Relaxed structures: HfZrO4

One point defect at a time was put into HfZrO4: O vacancy (site 2 of 5); O vacancy (site 3 of 5); Hf vacancy. The perfect cell has 48 atoms. Its lattice was held, and the atoms relaxed.

HfZrO4 (I41md), relaxed in r2SCAN:
{"group": "I4_1md", "cell": {"a": 7.178, "c": 10.43}, "sites": [["Hf", "8b", 0, 0.2498, 0.0004], ["O", "4a", 0, 0, 0.1517], ["O", "4a", 0, 0, 0.402], ["O", "4a", 0, 0, 0.6535], ["O", "4a", 0, 0, 0.9033], ["O", "16c", 0.2482, 0.2489, 0.8492], ["Zr", "8b", 0, 0.2502, 0.5014]]}

A neutral O vacancy (site 2 of 5) in HfZrO4 (I41md), 48-atom cell, relaxed in r2SCAN (doubtful: the result may have an error that comes from the set-up or the analysis):
47
Lattice="7.1779 0 0 0 7.1779 0 0 0 10.4299" pbc="T T T"
Hf 0 1.803 0.006
Zr 3.589 1.794 0.01
Hf 0 5.375 0.006
Zr 3.589 5.384 0.01
O 1.787 1.814 1.036
O 5.391 1.814 1.036
O 1.787 5.364 1.036
O 5.391 5.364 1.036
O 3.589 0 1.553
O 0 3.589 1.593
O 3.589 3.589 1.631
O 0 0 1.654
Zr 1.809 0 2.61
Zr 5.369 0 2.61
Hf 1.772 3.589 2.629
Hf 5.406 3.589 2.629
O 1.723 1.779 3.649
O 5.455 1.779 3.649
O 1.723 5.399 3.649
O 5.455 5.399 3.649
O 3.589 0 4.188
O 0 3.589 4.199
O 3.589 3.589 4.204
Zr 0 1.75 5.198
Hf 3.589 1.789 5.243
Zr 0 5.428 5.198
Hf 3.589 5.389 5.243
O 1.811 1.775 6.247
O 5.367 1.775 6.247
O 1.811 5.403 6.247
O 5.367 5.403 6.247
O 0 0 6.773
O 3.589 0 6.802
O 0 3.589 6.832
O 3.589 3.589 6.795
Hf 1.795 0 7.819
Hf 5.383 0 7.819
Zr 1.786 3.589 7.83
Zr 5.392 3.589 7.83
O 1.776 1.784 8.855
O 5.402 1.784 8.855
O 1.776 5.394 8.855
O 5.402 5.394 8.855
O 0 0 9.435
O 3.589 0 9.386
O 0 3.589 9.434
O 3.589 3.589 9.416

A neutral O vacancy (site 2 of 5) in HfZrO4 (I41md), 48-atom cell, relaxed in PBEsol (doubtful: the result may have an error that comes from the set-up or the analysis):
47
Lattice="7.1514 0 0 0 7.1514 0 0 0 10.3433" pbc="T T T"
Hf 0 1.797 0.008
Zr 3.576 1.788 0.009
Hf 0 5.354 0.008
Zr 3.576 5.363 0.009
O 1.782 1.807 1.048
O 5.369 1.807 1.048
O 1.782 5.345 1.048
O 5.369 5.345 1.048
O 3.576 0 1.519
O 0 0 1.625
O 0 3.576 1.558
O 3.576 3.576 1.591
Zr 1.803 0 2.587
Zr 5.348 0 2.587
Hf 1.767 3.576 2.606
Hf 5.385 3.576 2.606
O 1.713 1.77 3.638
O 5.438 1.77 3.638
O 1.713 5.381 3.638
O 5.438 5.381 3.638
O 3.576 0 4.13
O 0 3.576 4.149
O 3.576 3.576 4.145
Zr 0 1.746 5.158
Hf 3.576 1.781 5.199
Zr 0 5.406 5.158
Hf 3.576 5.371 5.199
O 1.803 1.772 6.216
O 5.348 1.772 6.216
O 1.803 5.379 6.216
O 5.348 5.379 6.216
O 0 0 6.693
O 3.576 0 6.721
O 3.576 3.576 6.719
O 0 3.576 6.753
Hf 1.788 0 7.756
Hf 5.363 0 7.756
Zr 1.78 3.576 7.764
Zr 5.372 3.576 7.764
O 1.771 1.779 8.802
O 5.38 1.779 8.802
O 1.771 5.372 8.802
O 5.38 5.372 8.802
O 0 0 9.334
O 3.576 0 9.286
O 0 3.576 9.333
O 3.576 3.576 9.316

A neutral O vacancy (site 2 of 5) in HfZrO4 (I41md), 48-atom cell, relaxed in r2SCAN+D3(BJ)-ATM (doubtful: the result may have an error that comes from the set-up or the analysis):
47
Lattice="7.1668 0 0 0 7.1668 0 0 0 10.4037" pbc="T T T"
Hf 0 1.8 0.006
Zr 3.583 1.791 0.01
Hf 0 5.367 0.006
Zr 3.583 5.375 0.01
O 1.784 1.811 1.039
O 5.383 1.811 1.039
O 1.784 5.356 1.039
O 5.383 5.356 1.039
O 3.583 0 1.543
O 0 0 1.645
O 0 3.583 1.583
O 3.583 3.583 1.619
Zr 1.806 0 2.604
Zr 5.361 0 2.604
Hf 1.77 3.583 2.621
Hf 5.397 3.583 2.621
O 1.722 1.776 3.645
O 5.445 1.776 3.645
O 1.722 5.391 3.645
O 5.445 5.391 3.645
O 3.583 0 4.172
O 0 3.583 4.183
O 3.583 3.583 4.187
Zr 0 1.746 5.185
Hf 3.583 1.786 5.23
Zr 0 5.421 5.185
Hf 3.583 5.38 5.23
O 1.808 1.773 6.237
O 5.359 1.773 6.237
O 1.808 5.394 6.237
O 5.359 5.394 6.237
O 0 0 6.751
O 3.583 0 6.779
O 0 3.583 6.808
O 3.583 3.583 6.771
Hf 1.793 0 7.8
Hf 5.374 0 7.8
Zr 1.783 3.583 7.809
Zr 5.383 3.583 7.809
O 1.773 1.781 8.838
O 5.394 1.781 8.838
O 1.773 5.385 8.838
O 5.394 5.385 8.838
O 0 0 9.406
O 3.583 0 9.356
O 0 3.583 9.405
O 3.583 3.583 9.385

A neutral O vacancy (site 2 of 5) in HfZrO4 (I41md), 48-atom cell, relaxed in HSE06 (doubtful: the result may have an error that comes from the set-up or the analysis):
47
Lattice="7.178 0 0 0 7.178 0 0 0 10.3888" pbc="T T T"
Hf 0 1.804 0.006
Zr 3.589 1.795 0.01
Hf 0 5.374 0.006
Zr 3.589 5.383 0.01
O 1.791 1.809 1.038
O 5.387 1.809 1.038
O 1.791 5.369 1.038
O 5.387 5.369 1.038
O 3.589 0 1.546
O 0 0 1.643
O 0 3.589 1.575
O 3.589 3.589 1.612
Zr 1.809 0 2.599
Zr 5.369 0 2.599
Hf 1.773 3.589 2.618
Hf 5.405 3.589 2.618
O 1.72 1.774 3.64
O 5.458 1.774 3.64
O 1.72 5.404 3.64
O 5.458 5.404 3.64
O 3.589 0 4.161
O 0 3.589 4.178
O 3.589 3.589 4.179
Zr 0 1.749 5.176
Hf 3.589 1.787 5.226
Zr 0 5.429 5.176
Hf 3.589 5.391 5.226
O 1.807 1.779 6.23
O 5.371 1.779 6.23
O 1.807 5.399 6.23
O 5.371 5.399 6.23
O 0 0 6.731
O 3.589 0 6.765
O 0 3.589 6.805
O 3.589 3.589 6.767
Hf 1.793 0 7.789
Hf 5.385 0 7.789
Zr 1.784 3.589 7.798
Zr 5.394 3.589 7.798
O 1.779 1.788 8.827
O 5.399 1.788 8.827
O 1.779 5.39 8.827
O 5.399 5.39 8.827
O 3.589 0 9.347
O 0 0 9.383
O 0 3.589 9.387
O 3.589 3.589 9.377

A neutral O vacancy (site 3 of 5) in HfZrO4 (I41md), 48-atom cell, relaxed in r2SCAN (doubtful: the result may have an error that comes from the set-up or the analysis):
47
Lattice="7.1779 0 0 0 7.1779 0 0 0 10.4299" pbc="T T T"
Zr 3.589 1.784 0.01
Zr 3.589 5.394 0.01
O 1.783 1.802 1.032
O 5.394 1.802 1.032
O 1.783 5.376 1.032
O 5.394 5.376 1.032
O 0 0 1.581
O 3.589 0 1.602
O 0 3.589 1.582
O 3.589 3.589 1.614
Zr 1.799 0 2.624
Zr 5.379 0 2.624
Hf 1.791 3.589 2.611
Hf 5.387 3.589 2.611
O 1.816 1.802 3.644
O 5.362 1.802 3.644
O 1.816 5.376 3.644
O 5.362 5.376 3.644
O 0 0 4.24
O 3.589 0 4.211
O 0 3.589 4.164
O 3.589 3.589 4.238
Zr 0 1.802 5.221
Hf 3.589 1.778 5.236
Zr 0 5.376 5.221
Hf 3.589 5.4 5.236
O 1.781 1.702 6.257
O 5.397 1.702 6.257
O 1.781 5.476 6.257
O 5.397 5.476 6.257
O 3.589 0 6.834
O 0 3.589 6.783
O 3.589 3.589 6.798
Hf 1.742 0 7.789
Hf 5.436 0 7.789
Zr 1.789 3.589 7.859
Zr 5.389 3.589 7.859
O 1.774 1.791 8.852
O 5.404 1.791 8.852
O 1.774 5.387 8.852
O 5.404 5.387 8.852
O 0 0 9.367
O 3.589 0 9.44
O 0 3.589 9.417
O 3.589 3.589 9.408
Hf 0 1.791 10.427
Hf 0 5.387 10.427

A neutral O vacancy (site 3 of 5) in HfZrO4 (I41md), 48-atom cell, relaxed in PBEsol (doubtful: the result may have an error that comes from the set-up or the analysis):
47
Lattice="7.1514 0 0 0 7.1514 0 0 0 10.3433" pbc="T T T"
Hf 0 1.786 -0.001
Zr 3.576 1.778 0.008
Hf 0 5.366 -0.001
Zr 3.576 5.374 0.008
O 1.779 1.793 1.044
O 5.372 1.793 1.044
O 1.779 5.358 1.044
O 5.372 5.358 1.044
O 0 3.576 1.543
O 0 0 1.552
O 3.576 0 1.567
O 3.576 3.576 1.574
Zr 1.794 0 2.602
Zr 5.358 0 2.602
Hf 1.786 3.576 2.59
Hf 5.365 3.576 2.59
O 1.808 1.794 3.634
O 5.343 1.794 3.634
O 1.808 5.357 3.634
O 5.343 5.357 3.634
O 0 3.576 4.107
O 0 0 4.193
O 3.576 0 4.151
O 3.576 3.576 4.175
Zr 0 1.797 5.177
Hf 3.576 1.771 5.191
Zr 0 5.355 5.177
Hf 3.576 5.38 5.191
O 1.773 1.699 6.224
O 5.379 1.699 6.224
O 1.773 5.453 6.224
O 5.379 5.453 6.224
O 0 3.576 6.707
O 3.576 3.576 6.722
O 3.576 0 6.755
Hf 1.737 0 7.729
Hf 5.414 0 7.729
Zr 1.781 3.576 7.791
Zr 5.37 3.576 7.791
O 1.771 1.787 8.799
O 5.381 1.787 8.799
O 1.771 5.365 8.799
O 5.381 5.365 8.799
O 0 0 9.267
O 3.576 0 9.336
O 0 3.576 9.314
O 3.576 3.576 9.31

A neutral O vacancy (site 3 of 5) in HfZrO4 (I41md), 48-atom cell, relaxed in r2SCAN+D3(BJ)-ATM (doubtful: the result may have an error that comes from the set-up or the analysis):
47
Lattice="7.1668 0 0 0 7.1668 0 0 0 10.4037" pbc="T T T"
Zr 3.583 1.781 0.009
Zr 3.583 5.386 0.009
O 1.781 1.799 1.035
O 5.386 1.799 1.035
O 1.781 5.367 1.035
O 5.386 5.367 1.035
O 0 0 1.572
O 3.583 0 1.592
O 0 3.583 1.572
O 3.583 3.583 1.602
Zr 1.796 0 2.618
Zr 5.37 0 2.618
Hf 1.789 3.583 2.604
Hf 5.378 3.583 2.604
O 1.813 1.8 3.641
O 5.354 1.8 3.641
O 1.813 5.367 3.641
O 5.354 5.367 3.641
O 0 3.583 4.147
O 0 0 4.224
O 3.583 0 4.194
O 3.583 3.583 4.219
Zr 0 1.8 5.208
Hf 3.583 1.776 5.222
Zr 0 5.367 5.208
Hf 3.583 5.391 5.222
O 1.778 1.701 6.247
O 5.389 1.701 6.247
O 1.778 5.466 6.247
O 5.389 5.466 6.247
O 3.583 0 6.811
O 0 3.583 6.761
O 3.583 3.583 6.774
Hf 1.739 0 7.77
Hf 5.428 0 7.77
Zr 1.786 3.583 7.839
Zr 5.38 3.583 7.839
O 1.772 1.788 8.836
O 5.395 1.788 8.836
O 1.772 5.379 8.836
O 5.395 5.379 8.836
O 0 0 9.338
O 3.583 0 9.409
O 0 3.583 9.388
O 3.583 3.583 9.378
Hf 0 1.788 10.401
Hf 0 5.379 10.401

A neutral O vacancy (site 3 of 5) in HfZrO4 (I41md), 48-atom cell, relaxed in HSE06 (doubtful: the result may have an error that comes from the set-up or the analysis):
47
Lattice="7.178 0 0 0 7.178 0 0 0 10.3888" pbc="T T T"
Zr 3.589 1.784 0.008
Zr 3.589 5.394 0.008
O 1.788 1.798 1.034
O 5.39 1.798 1.034
O 1.788 5.38 1.034
O 5.39 5.38 1.034
O 0 0 1.575
O 3.589 0 1.592
O 0 3.589 1.565
O 3.589 3.589 1.594
Zr 1.802 0 2.612
Zr 5.377 0 2.612
Hf 1.793 3.589 2.602
Hf 5.385 3.589 2.602
O 1.811 1.798 3.636
O 5.367 1.798 3.636
O 1.811 5.38 3.636
O 5.367 5.38 3.636
O 0 3.589 4.147
O 0 0 4.225
O 3.589 0 4.18
O 3.589 3.589 4.207
Zr 0 1.801 5.201
Hf 3.589 1.777 5.214
Zr 0 5.377 5.201
Hf 3.589 5.401 5.214
O 1.778 1.708 6.238
O 5.4 1.708 6.238
O 1.778 5.47 6.238
O 5.4 5.47 6.238
O 3.589 0 6.793
O 0 3.589 6.755
O 3.589 3.589 6.77
Hf 1.742 0 7.759
Hf 5.436 0 7.759
Zr 1.787 3.589 7.828
Zr 5.391 3.589 7.828
O 1.777 1.796 8.824
O 5.401 1.796 8.824
O 1.777 5.383 8.824
O 5.401 5.383 8.824
O 0 0 9.322
O 3.589 0 9.401
O 0 3.589 9.368
O 3.589 3.589 9.367
Hf 0 1.792 10.387
Hf 0 5.386 10.387

A neutral Hf vacancy in HfZrO4 (I41md), 48-atom cell, spin-polarized, relaxed in r2SCAN (doubtful: the result may have an error that comes from the set-up or the analysis):
47
Lattice="7.1779 0 0 0 7.1779 0 0 0 10.4299" pbc="T T T"
Hf 0 1.803 0.003
Zr 3.589 1.8 0.032
Zr 3.589 5.387 0.016
O 1.793 5.37 1.029
O 5.385 5.37 1.029
O 1.782 1.808 1.056
O 5.396 1.808 1.056
O 0 3.587 1.562
O 3.589 3.587 1.605
O 0 7.174 1.553
O 3.589 7.176 1.591
Hf 1.784 3.595 2.608
Hf 5.394 3.595 2.608
Zr 1.785 7.154 2.62
Zr 5.393 7.154 2.62
O 1.582 5.37 3.602
O 5.596 5.37 3.602
O 1.982 1.798 3.67
O 5.196 1.798 3.67
O 0 0.098 4.145
O 0 3.478 4.128
O 3.589 3.585 4.133
O 3.589 7.176 4.144
Zr 0 5.378 5.093
Zr 0 1.798 5.228
Hf 3.589 1.786 5.354
O 1.699 1.77 6.299
O 5.479 1.77 6.299
O 1.804 5.42 6.327
O 5.374 5.42 6.327
O 3.589 3.369 6.831
O 0 3.742 6.76
O 0 6.986 6.794
O 3.589 0.234 6.859
Hf 1.814 0.014 7.835
Hf 5.364 0.014 7.835
Zr 1.809 3.588 7.834
Zr 5.369 3.588 7.834
O 1.782 1.795 8.887
O 5.396 1.795 8.887
O 1.779 5.394 8.856
O 5.399 5.394 8.856
O 0 0.012 9.401
O 0 3.591 9.397
O 3.589 3.601 9.412
O 3.589 7.174 9.41
Hf 0 5.391 10.416

A neutral Hf vacancy in HfZrO4 (I41md), 48-atom cell, spin-polarized, relaxed in PBEsol (doubtful: the result may have an error that comes from the set-up or the analysis):
47
Lattice="7.1514 0 0 0 7.1514 0 0 0 10.3433" pbc="T T T"
Hf 0 1.793 0.003
Zr 3.576 1.792 0.013
Hf 0 5.368 0.006
Zr 3.576 5.366 0.014
O 1.771 1.799 1.062
O 5.38 1.799 1.062
O 1.801 5.352 1.064
O 5.35 5.352 1.064
O 3.576 0.015 1.522
O 0 3.6 1.538
O 3.576 3.558 1.534
O 0 7.124 1.532
Hf 1.792 3.593 2.59
Hf 5.359 3.593 2.59
Zr 1.793 7.125 2.602
Zr 5.358 7.125 2.602
O 1.617 5.355 3.619
O 5.534 5.355 3.619
O 1.905 1.794 3.653
O 5.246 1.794 3.653
O 3.576 0.043 4.039
O 3.576 3.53 4.03
O 0 0.079 4.107
O 0 3.492 4.092
Zr 0 5.362 5.101
Zr 0 1.794 5.185
Hf 3.576 1.778 5.266
O 1.713 1.765 6.253
O 5.438 1.765 6.253
O 1.75 5.392 6.339
O 5.401 5.392 6.339
O 3.576 3.398 6.731
O 0 3.662 6.695
O 0 7.033 6.722
O 3.576 0.188 6.753
Zr 1.805 3.587 7.763
Zr 5.346 3.587 7.763
Hf 1.814 7.149 7.767
Hf 5.337 7.149 7.767
O 1.802 1.787 8.823
O 5.35 1.787 8.823
O 1.759 5.371 8.838
O 5.392 5.371 8.838
O 0 0.015 9.307
O 0 3.57 9.302
O 3.576 3.598 9.294
O 3.576 7.133 9.288

A neutral Hf vacancy in HfZrO4 (I41md), 48-atom cell, spin-polarized, relaxed in r2SCAN+D3(BJ)-ATM (doubtful: the result may have an error that comes from the set-up or the analysis):
47
Lattice="7.1668 0 0 0 7.1668 0 0 0 10.4037" pbc="T T T"
Hf 0 1.8 0.003
Zr 3.583 1.796 0.033
Zr 3.583 5.379 0.015
O 1.794 5.362 1.034
O 5.373 5.362 1.034
O 1.776 1.805 1.062
O 5.391 1.805 1.062
O 0 7.156 1.541
O 3.583 0.004 1.579
O 0 3.589 1.55
O 3.583 3.577 1.593
Hf 1.782 3.591 2.602
Hf 5.385 3.591 2.602
Zr 1.782 7.142 2.614
Zr 5.385 7.142 2.614
O 1.578 5.362 3.6
O 5.588 5.362 3.6
O 1.985 1.795 3.668
O 5.181 1.795 3.668
O 0 0.101 4.127
O 0 3.469 4.11
O 3.583 3.586 4.119
O 3.583 7.158 4.13
Zr 0 5.369 5.083
Zr 0 1.794 5.217
Hf 3.583 1.785 5.337
O 1.694 1.769 6.291
O 5.472 1.769 6.291
O 1.808 5.409 6.314
O 5.359 5.409 6.314
O 0 3.743 6.736
O 3.583 0.232 6.835
O 3.583 3.366 6.808
O 0 6.972 6.769
Hf 1.812 0.014 7.815
Hf 5.355 0.014 7.815
Zr 1.807 3.583 7.814
Zr 5.36 3.583 7.814
O 1.771 5.386 8.84
O 5.396 5.386 8.84
O 1.786 1.792 8.873
O 5.381 1.792 8.873
O 0 0.015 9.37
O 0 3.582 9.366
O 3.583 3.598 9.381
O 3.583 7.16 9.379
Hf 0 5.382 10.39
